Relaxed structures: Ba2TiPbO6

In Ba2TiPbO6, every Ba atom was replaced by Ca or Sr. Each began in the structure of Ba2TiPbO6, and the atoms and the lattice relaxed within its symmetry.

Ba2TiPbO6 (Fm-3m), relaxed in PBE (VASP):
{"group": "Fm-3m", "cell": {"a": 8.368}, "sites": [["Ba", "8c", 0.25, 0.25, 0.25], ["O", "24e", 0, 0, 0.2376], ["Pb", "4b", 0, 0, 0.5], ["Ti", "4a", 0, 0, 0]]}

Sr2TiPbO6 (Fm-3m), held on the lattice of Ba2TiPbO6, relaxed in PBE (VASP):
{"group": "Fm-3m", "cell": {"a": 8.368}, "sites": [["O", "24e", 0, 0, 0.238], ["Pb", "4b", 0, 0, 0.5], ["Sr", "8c", 0.25, 0.25, 0.25], ["Ti", "4a", 0, 0, 0]]}
